Relaxed structures: TiCuAl3

In TiCuAl3, every Cu atom was replaced by Ag or Ir. Each began in the structure of TiCuAl3, and the atoms and the lattice relaxed within its symmetry.

TiCuAl3 (P3m1), relaxed in optB86b-vdW (VASP):
{"group": "P3m1", "cell": {"a": 4.18, "c": 5.456}, "sites": [["Al", "1a", 0, 0, 0.6429], ["Al", "1b", "1/3", "2/3", 0.9367], ["Al", "1c", "2/3", "1/3", 0.3913], ["Cu", "1c", "2/3", "1/3", 0.878], ["Ti", "1a", 0, 0, 0.1512]]}

TiCuAl3 (P3m1), relaxed in r2SCAN+rVV10+SOC (our DFT code):
{"group": "P3m1", "cell": {"a": 4.158, "c": 5.444}, "sites": [["Al", "1a", 0, 0, 0.6449], ["Al", "1b", "1/3", "2/3", 0.9339], ["Al", "1c", "2/3", "1/3", 0.3934], ["Cu", "1c", "2/3", "1/3", 0.8758], ["Ti", "1a", 0, 0, 0.152]]}

TiCuAl3 (P3m1), relaxed in r2SCAN-L (VASP):
{"group": "P3m1", "cell": {"a": 4.167, "c": 5.444}, "sites": [["Al", "1a", 0, 0, 0.6446], ["Al", "1b", "1/3", "2/3", 0.9366], ["Al", "1c", "2/3", "1/3", 0.3924], ["Cu", "1c", "2/3", "1/3", 0.8742], ["Ti", "1a", 0, 0, 0.1523]]}

TiCuAl3 (P3m1), relaxed in HSE06 (our DFT code):
{"group": "P3m1", "cell": {"a": 4.192, "c": 5.429}, "sites": [["Al", "1a", 0, 0, 0.6426], ["Al", "1b", "1/3", "2/3", 0.9375], ["Al", "1c", "2/3", "1/3", 0.3879], ["Cu", "1c", "2/3", "1/3", 0.8805], ["Ti", "1a", 0, 0, 0.1514]]}

TiCuAl3 (P3m1), relaxed in optB88-vdW (CP2K):
{"group": "P3m1", "cell": {"a": 4.207, "c": 5.497}, "sites": [["Al", "1a", 0, 0, 0.6406], ["Al", "1b", "1/3", "2/3", 0.9384], ["Al", "1c", "2/3", "1/3", 0.3921], ["Cu", "1c", "2/3", "1/3", 0.8769], ["Ti", "1a", 0, 0, 0.152]]}

TiAgAl3 (P3m1), relaxed in optB86b-vdW (VASP):
{"group": "P3m1", "cell": {"a": 4.339, "c": 5.545}, "sites": [["Ag", "1c", "2/3", "1/3", 0.8613], ["Al", "1a", 0, 0, 0.6347], ["Al", "1b", "1/3", "2/3", 0.9721], ["Al", "1c", "2/3", "1/3", 0.3781], ["Ti", "1a", 0, 0, 0.1537]]}

TiAgAl3 (P3m1), relaxed in r2SCAN+rVV10+SOC (our DFT code):
{"group": "P3m1", "cell": {"a": 4.326, "c": 5.524}, "sites": [["Ag", "1c", "2/3", "1/3", 0.861], ["Al", "1a", 0, 0, 0.6367], ["Al", "1b", "1/3", "2/3", 0.9687], ["Al", "1c", "2/3", "1/3", 0.3789], ["Ti", "1a", 0, 0, 0.1547]]}

TiAgAl3 (P3m1), relaxed in r2SCAN-L (VASP):
{"group": "P3m1", "cell": {"a": 4.344, "c": 5.523}, "sites": [["Ag", "1c", "2/3", "1/3", 0.8584], ["Al", "1a", 0, 0, 0.6358], ["Al", "1b", "1/3", "2/3", 0.9754], ["Al", "1c", "2/3", "1/3", 0.376], ["Ti", "1a", 0, 0, 0.1544]]}

TiAgAl3 (P3m1), relaxed in HSE06 (our DFT code):
{"group": "P3m1", "cell": {"a": 4.337, "c": 5.55}, "sites": [["Ag", "1c", "2/3", "1/3", 0.8619], ["Al", "1a", 0, 0, 0.6358], ["Al", "1b", "1/3", "2/3", 0.9697], ["Al", "1c", "2/3", "1/3", 0.377], ["Ti", "1a", 0, 0, 0.1556]]}

TiAgAl3 (P3m1), relaxed in optB88-vdW (CP2K):
{"group": "P3m1", "cell": {"a": 4.378, "c": 5.601}, "sites": [["Ag", "1c", "2/3", "1/3", 0.8589], ["Al", "1a", 0, 0, 0.6308], ["Al", "1b", "1/3", "2/3", 0.9785], ["Al", "1c", "2/3", "1/3", 0.3776], ["Ti", "1a", 0, 0, 0.1542]]}

TiIrAl3 (P3m1), unstable to distortion according to a learned potential, relaxed in PBEsol (our DFT code):
{"group": "P3m1", "cell": {"a": 4.266, "c": 5.298}, "sites": [["Al", "1a", 0, 0, 0.6382], ["Al", "1b", "1/3", "2/3", 0.9051], ["Al", "1c", "2/3", "1/3", 0.4116], ["Ir", "1c", "2/3", "1/3", 0.9072], ["Ti", "1a", 0, 0, 0.1379]]}

TiIrAl3 (P3m1), unstable to distortion according to a learned potential, relaxed in optB86b-vdW (VASP):
{"group": "P3m1", "cell": {"a": 4.284, "c": 5.329}, "sites": [["Al", "1a", 0, 0, 0.6366], ["Al", "1b", "1/3", "2/3", 0.9056], ["Al", "1c", "2/3", "1/3", 0.4119], ["Ir", "1c", "2/3", "1/3", 0.9075], ["Ti", "1a", 0, 0, 0.1385]]}

TiIrAl3 (P3m1), unstable to distortion according to a learned potential, relaxed in r2SCAN+rVV10+SOC (our DFT code):
{"group": "P3m1", "cell": {"a": 4.265, "c": 5.32}, "sites": [["Al", "1a", 0, 0, 0.6381], ["Al", "1b", "1/3", "2/3", 0.8985], ["Al", "1c", "2/3", "1/3", 0.4141], ["Ir", "1c", "2/3", "1/3", 0.9101], ["Ti", "1a", 0, 0, 0.1392]]}

TiIrAl3 (P3m1), unstable to distortion according to a learned potential, relaxed in r2SCAN-L (VASP):
{"group": "P3m1", "cell": {"a": 4.275, "c": 5.327}, "sites": [["Al", "1a", 0, 0, 0.637], ["Al", "1b", "1/3", "2/3", 0.8986], ["Al", "1c", "2/3", "1/3", 0.4147], ["Ir", "1c", "2/3", "1/3", 0.9095], ["Ti", "1a", 0, 0, 0.1402]]}

TiIrAl3 (P3m1), unstable to distortion according to a learned potential, relaxed in HSE06 (our DFT code):
{"group": "P3m1", "cell": {"a": 4.267, "c": 5.307}, "sites": [["Al", "1a", 0, 0, 0.6372], ["Al", "1b", "1/3", "2/3", 0.9021], ["Al", "1c", "2/3", "1/3", 0.4129], ["Ir", "1c", "2/3", "1/3", 0.91], ["Ti", "1a", 0, 0, 0.1379]]}

TiIrAl3 (P3m1), unstable to distortion according to a learned potential, relaxed in optB88-vdW (CP2K):
{"group": "P3m1", "cell": {"a": 4.299, "c": 5.355}, "sites": [["Al", "1a", 0, 0, 0.6339], ["Al", "1b", "1/3", "2/3", 0.906], ["Al", "1c", "2/3", "1/3", 0.4132], ["Ir", "1c", "2/3", "1/3", 0.9086], ["Ti", "1a", 0, 0, 0.1383]]}

TiAgAl3 (P3m1), held on the lattice of TiCuAl3, relaxed in r2SCAN (our DFT code):
{"group": "P3m1", "cell": {"a": 4.167, "c": 5.454}, "sites": [["Ag", "1c", "2/3", "1/3", 0.8556], ["Al", "1a", 0, 0, 0.6374], ["Al", "1b", "1/3", "2/3", 0.9676], ["Al", "1c", "2/3", "1/3", 0.3814], ["Ti", "1a", 0, 0, 0.1581]]}

TiAgAl3 (P3m1), held on the lattice of TiCuAl3, relaxed in PBEsol (our DFT code):
{"group": "P3m1", "cell": {"a": 4.157, "c": 5.419}, "sites": [["Ag", "1c", "2/3", "1/3", 0.8574], ["Al", "1a", 0, 0, 0.6365], ["Al", "1b", "1/3", "2/3", 0.9692], ["Al", "1c", "2/3", "1/3", 0.3804], ["Ti", "1a", 0, 0, 0.1565]]}

TiAgAl3 (P3m1), held on the lattice of TiCuAl3, relaxed in optB86b-vdW (VASP):
{"group": "P3m1", "cell": {"a": 4.18, "c": 5.457}, "sites": [["Ag", "1c", "2/3", "1/3", 0.8563], ["Al", "1a", 0, 0, 0.6357], ["Al", "1b", "1/3", "2/3", 0.9707], ["Al", "1c", "2/3", "1/3", 0.3802], ["Ti", "1a", 0, 0, 0.1571]]}

TiAgAl3 (P3m1), held on the lattice of TiCuAl3, relaxed in r2SCAN+rVV10+SOC (our DFT code):
{"group": "P3m1", "cell": {"a": 4.158, "c": 5.444}, "sites": [["Ag", "1c", "2/3", "1/3", 0.8559], ["Al", "1a", 0, 0, 0.6374], ["Al", "1b", "1/3", "2/3", 0.967], ["Al", "1c", "2/3", "1/3", 0.3817], ["Ti", "1a", 0, 0, 0.158]]}

TiAgAl3 (P3m1), held on the lattice of TiCuAl3, relaxed in r2SCAN-L (VASP):
{"group": "P3m1", "cell": {"a": 4.167, "c": 5.444}, "sites": [["Ag", "1c", "2/3", "1/3", 0.8534], ["Al", "1a", 0, 0, 0.6366], ["Al", "1b", "1/3", "2/3", 0.973], ["Al", "1c", "2/3", "1/3", 0.379], ["Ti", "1a", 0, 0, 0.1581]]}

TiAgAl3 (P3m1), held on the lattice of TiCuAl3, relaxed in HSE06 (our DFT code):
{"group": "P3m1", "cell": {"a": 4.191, "c": 5.429}, "sites": [["Ag", "1c", "2/3", "1/3", 0.8584], ["Al", "1a", 0, 0, 0.6369], ["Al", "1b", "1/3", "2/3", 0.9677], ["Al", "1c", "2/3", "1/3", 0.3794], ["Ti", "1a", 0, 0, 0.1576]]}

TiAgAl3 (P3m1), held on the lattice of TiCuAl3, relaxed in optB88-vdW (CP2K):
{"group": "P3m1", "cell": {"a": 4.207, "c": 5.498}, "sites": [["Ag", "1c", "2/3", "1/3", 0.8545], ["Al", "1a", 0, 0, 0.6325], ["Al", "1b", "1/3", "2/3", 0.9748], ["Al", "1c", "2/3", "1/3", 0.3802], ["Ti", "1a", 0, 0, 0.1579]]}
